Relaxed structures: InAlPSb

Films of InAlPSb with (11-20) faces were cut to different thicknesses. Each has the bulk's composition, and bare surfaces. Indices refer to the conventional cell of the ordered crystal (R3m). The in-plane lattice was held at the bulk's, and all atoms relaxed.

InAlPSb (R3m), relaxed in PBE (VASP):
{"group": "R3m", "cell": {"a": 4.265, "c": 21.349}, "sites": [["Al", "3a", 0, 0, 0.0073], ["In", "3a", 0, 0, 0.4909], ["P", "3a", 0, 0, 0.37], ["Sb", "3a", 0, 0, 0.8817]]}

The (11-20) surface of InAlPSb (R3m), 4.3 Å film, relaxed in PBE (VASP):
8
Lattice="7.5305 0 0 -2.4151 6.9807 0 0 0 15.1324" pbc="T T F"
Sb 1.031 4.428 5.931
P 6.171 1.086 6.627
Al -1.058 3.341 7.264
In 1.599 6.852 7.309
In 2.807 3.361 7.823
Al -2.265 6.831 7.869
P 4.964 4.576 8.505
Sb 2.239 0.938 9.201

The (11-20) surface of InAlPSb (R3m), 6.4 Å film, relaxed in PBE (VASP):
12
Lattice="7.5305 0 0 -2.4151 6.9807 0 0 0 17.2648" pbc="T T F"
Sb 1.236 4.193 6.005
P 6.365 0.99 6.545
In 1.635 6.89 6.739
Al -1.103 3.304 7.073
Al 7.198 0.128 8.632
Sb 2.242 0.945 8.632
In 2.454 3.764 8.632
P 5.02 4.55 8.632
Al -1.103 3.304 10.192
In 1.635 6.89 10.526
P 6.365 0.99 10.72
Sb 1.236 4.193 11.259

The (11-20) surface of InAlPSb (R3m), 8.5 Å film, relaxed in PBE (VASP):
16
Lattice="7.5305 0 0 -2.4151 6.9807 0 0 0 19.3971" pbc="T T F"
Sb 1.175 4.231 5.814
P 6.367 0.979 6.708
In 1.651 6.802 6.906
Al -0.994 3.306 7.197
In 2.598 3.653 8.248
Al 7.269 0.048 8.696
P 5.054 4.506 8.65
Sb 2.316 0.907 8.803
Sb 1.108 4.398 10.594
P 6.262 1.016 10.747
Al 6.061 3.538 10.701
In 3.805 0.162 11.149
Al -2.202 6.796 12.2
In 2.859 3.312 12.491
P 5.159 4.469 12.689
Sb 2.382 0.741 13.583
